Relaxed structures: TiPt

In TiPt, every Pt atom was replaced by Fe, Ni or Au. Each began in the structure of TiPt, and the atoms and the lattice relaxed within its symmetry.

TiAu (Pm-3m), held on the lattice of TiPt, spin-polarized, relaxed in PBEsol (VASP):
{"group": "Pm-3m", "cell": {"a": 3.139}, "sites": [["Au", "1a", 0, 0, 0], ["Ti", "1b", 0.5, 0.5, 0.5]]}
